Relaxed structures: TiPt2Se3Te3

In TiPt2Se3Te3, one Te atom in 12 (site 3 of 3) was replaced by Cl, Br or Bi. All runs used one cell of 36 atoms, in which the atoms and the lattice relaxed.

TiPt2Se3Te3 (P3m1), spin-polarized, relaxed in r2SCAN+D3(BJ):
{"group": "P3m1", "cell": {"a": 3.853, "c": 16.53}, "sites": [["Pt", "1a", 0, 0, 0.6748], ["Pt", "1a", 0, 0, 0.9914], ["Se", "1b", "1/3", "2/3", 0.4209], ["Se", "1b", "1/3", "2/3", 0.7518], ["Se", "1c", "2/3", "1/3", 0.2518], ["Te", "1b", "1/3", "2/3", 0.0798], ["Te", "1c", "2/3", "1/3", 0.589], ["Te", "1c", "2/3", "1/3", 0.9046], ["Ti", "1a", 0, 0, 0.3359]]}

TiPt2Se3Te3 (P3m1), spin-polarized, relaxed in rVV10:
{"group": "P3m1", "cell": {"a": 3.93, "c": 16.678}, "sites": [["Pt", "1a", 0, 0, 0.6731], ["Pt", "1a", 0, 0, 0.9937], ["Se", "1b", "1/3", "2/3", 0.4205], ["Se", "1b", "1/3", "2/3", 0.7515], ["Se", "1c", "2/3", "1/3", 0.251], ["Te", "1b", "1/3", "2/3", 0.0832], ["Te", "1c", "2/3", "1/3", 0.5862], ["Te", "1c", "2/3", "1/3", 0.9054], ["Ti", "1a", 0, 0, 0.3355]]}

Cl substituting for Te (site 3 of 3) in TiPt2Se3Te3 (P3m1), 1 in 12, spin-polarized, relaxed in r2SCAN+D3(BJ):
{"group": "P3m1", "cell": {"a": 7.655, "c": 16.727}, "sites": [["Cl", "1a", 0, 0, 0.9143], ["Pt", "1c", "2/3", "1/3", 0.6725], ["Pt", "1c", "2/3", "1/3", 0.9937], ["Pt", "3d", 0.1668, 0.3335, 0.6726], ["Pt", "3d", 0.168, 0.336, 0.996], ["Se", "1a", 0, 0, 0.2505], ["Se", "1b", "1/3", "2/3", 0.4195], ["Se", "1b", "1/3", "2/3", 0.7493], ["Se", "3d", 0.0031, 0.5015, 0.2509], ["Se", "3d", 0.3319, 0.1659, 0.4186], ["Se", "3d", 0.3337, 0.1668, 0.75], ["Te", "1a", 0, 0, 0.5875], ["Te", "1b", "1/3", "2/3", 0.0759], ["Te", "3d", 0.0006, 0.5003, 0.9066], ["Te", "3d", 0.3365, 0.1682, 0.0839], ["Te", "3d", 0.5001, 0.0002, 0.5873], ["Ti", "1c", "2/3", "1/3", 0.3347], ["Ti", "3d", 0.1665, 0.3329, 0.3348]]}

Cl substituting for Te (site 3 of 3) in TiPt2Se3Te3 (P3m1), 1 in 12, spin-polarized, relaxed in rVV10:
{"group": "P3m1", "cell": {"a": 7.803, "c": 16.861}, "sites": [["Cl", "1a", 0, 0, 0.9116], ["Pt", "1c", "2/3", "1/3", 0.6723], ["Pt", "1c", "2/3", "1/3", 0.994], ["Pt", "3d", 0.1667, 0.3335, 0.6727], ["Pt", "3d", 0.1687, 0.3373, 0.996], ["Se", "1a", 0, 0, 0.2513], ["Se", "1b", "1/3", "2/3", 0.4201], ["Se", "1b", "1/3", "2/3", 0.7506], ["Se", "3d", 0.0014, 0.5007, 0.25], ["Se", "3d", 0.3341, 0.167, 0.419], ["Se", "3d", 0.3342, 0.1671, 0.7513], ["Te", "1a", 0, 0, 0.5862], ["Te", "1b", "1/3", "2/3", 0.0788], ["Te", "3d", 0, 0.5, 0.5859], ["Te", "3d", 0.0005, 0.5002, 0.9054], ["Te", "3d", 0.3353, 0.1676, 0.0848], ["Ti", "1c", "2/3", "1/3", 0.3368], ["Ti", "3d", 0.1678, 0.3357, 0.3342]]}

Br substituting for Te (site 3 of 3) in TiPt2Se3Te3 (P3m1), 1 in 12, spin-polarized, relaxed in r2SCAN+D3(BJ):
{"group": "P3m1", "cell": {"a": 7.673, "c": 16.713}, "sites": [["Br", "1a", 0, 0, 0.9082], ["Pt", "1c", "2/3", "1/3", 0.6711], ["Pt", "1c", "2/3", "1/3", 0.9952], ["Pt", "3d", 0.1668, 0.3336, 0.6717], ["Pt", "3d", 0.1684, 0.3369, 0.9974], ["Se", "1a", 0, 0, 0.2507], ["Se", "1b", "1/3", "2/3", 0.4194], ["Se", "1b", "1/3", "2/3", 0.7485], ["Se", "3d", 0.0032, 0.5016, 0.2512], ["Se", "3d", 0.3317, 0.1658, 0.4186], ["Se", "3d", 0.3346, 0.1673, 0.7486], ["Te", "1a", 0, 0, 0.5868], ["Te", "1b", "1/3", "2/3", 0.0783], ["Te", "3d", 0.0004, 0.5002, 0.5865], ["Te", "3d", 0.0007, 0.5003, 0.9083], ["Te", "3d", 0.3364, 0.1682, 0.085], ["Ti", "1c", "2/3", "1/3", 0.3347], ["Ti", "3d", 0.1664, 0.3328, 0.335]]}

Br substituting for Te (site 3 of 3) in TiPt2Se3Te3 (P3m1), 1 in 12, spin-polarized, relaxed in rVV10:
{"group": "P3m1", "cell": {"a": 7.822, "c": 16.832}, "sites": [["Br", "1a", 0, 0, 0.9053], ["Pt", "1c", "2/3", "1/3", 0.6714], ["Pt", "1c", "2/3", "1/3", 0.995], ["Pt", "3d", 0.1668, 0.3335, 0.6723], ["Pt", "3d", 0.169, 0.3381, 0.9969], ["Se", "1a", 0, 0, 0.2515], ["Se", "1b", "1/3", "2/3", 0.42], ["Se", "1b", "1/3", "2/3", 0.7504], ["Se", "3d", 0.0013, 0.5006, 0.2502], ["Se", "3d", 0.334, 0.167, 0.4191], ["Se", "3d", 0.335, 0.1675, 0.7504], ["Te", "1a", 0, 0, 0.5859], ["Te", "1b", "1/3", "2/3", 0.0807], ["Te", "3d", 0.0004, 0.5002, 0.9065], ["Te", "3d", 0.0006, 0.5003, 0.5854], ["Te", "3d", 0.3353, 0.1677, 0.0856], ["Ti", "1c", "2/3", "1/3", 0.3371], ["Ti", "3d", 0.1679, 0.3357, 0.3343]]}

Bi substituting for Te (site 3 of 3) in TiPt2Se3Te3 (P3m1), 1 in 12, spin-polarized, relaxed in r2SCAN+D3(BJ):
{"group": "P3m1", "cell": {"a": 7.689, "c": 16.632}, "sites": [["Bi", "1a", 0, 0, 0.898], ["Pt", "1c", "2/3", "1/3", 0.6744], ["Pt", "1c", "2/3", "1/3", 0.9916], ["Pt", "3d", 0.1666, 0.3332, 0.6731], ["Pt", "3d", 0.1697, 0.3394, 0.9926], ["Se", "1a", 0, 0, 0.2523], ["Se", "1b", "1/3", "2/3", 0.4221], ["Se", "1b", "1/3", "2/3", 0.7501], ["Se", "3d", 0.0022, 0.5011, 0.2534], ["Se", "3d", 0.3306, 0.1653, 0.7508], ["Se", "3d", 0.332, 0.166, 0.4209], ["Te", "1a", 0, 0, 0.5873], ["Te", "1b", "1/3", "2/3", 0.0899], ["Te", "3d", 0.0014, 0.5007, 0.9052], ["Te", "3d", 0.33, 0.165, 0.0784], ["Te", "3d", 0.5004, 0.0009, 0.5881], ["Ti", "1c", "2/3", "1/3", 0.3353], ["Ti", "3d", 0.166, 0.3321, 0.3373]]}

Bi substituting for Te (site 3 of 3) in TiPt2Se3Te3 (P3m1), 1 in 12, spin-polarized, relaxed in rVV10:
{"group": "P3m1", "cell": {"a": 7.834, "c": 16.843}, "sites": [["Bi", "1a", 0, 0, 0.8979], ["Pt", "1c", "2/3", "1/3", 0.6728], ["Pt", "1c", "2/3", "1/3", 0.9935], ["Pt", "3d", 0.1666, 0.3333, 0.6717], ["Pt", "3d", 0.1696, 0.3392, 0.9943], ["Se", "1a", 0, 0, 0.2523], ["Se", "1b", "1/3", "2/3", 0.4213], ["Se", "1b", "1/3", "2/3", 0.75], ["Se", "3d", 0.001, 0.5005, 0.2529], ["Se", "3d", 0.3309, 0.1655, 0.7505], ["Se", "3d", 0.3342, 0.1671, 0.421], ["Te", "1a", 0, 0, 0.5849], ["Te", "1b", "1/3", "2/3", 0.0928], ["Te", "3d", 0.0013, 0.5006, 0.9056], ["Te", "3d", 0.33, 0.165, 0.0812], ["Te", "3d", 0.5003, 0.0006, 0.5857], ["Ti", "1c", "2/3", "1/3", 0.3341], ["Ti", "3d", 0.1653, 0.3306, 0.3374]]}
